Relaxed structures: Fe2PtPd

In Fe2PtPd, every Fe atom was replaced by Co or Ni. Each began in the structure of Fe2PtPd, and the atoms and the lattice relaxed within its symmetry.

Fe2PtPd (I4/mmm), spin-polarized, relaxed in PBE (VASP):
{"group": "I4/mmm", "cell": {"a": 3.854, "c": 7.49}, "sites": [["Fe", "4d", 0, 0.5, 0.25], ["Pd", "2b", 0, 0, 0.5], ["Pt", "2a", 0, 0, 0]]}
